Relaxed structures: AgF

In AgF, every Ag atom was replaced by Li or K. Each began in the structure of AgF, and the atoms and the lattice relaxed within its symmetry.

LiF (Fm-3m), relaxed in LDA (Quantum ESPRESSO):
{"group": "Fm-3m", "cell": {"a": 3.902}, "sites": [["F", "4b", 0, 0, 0.5], ["Li", "4a", 0, 0, 0]]}
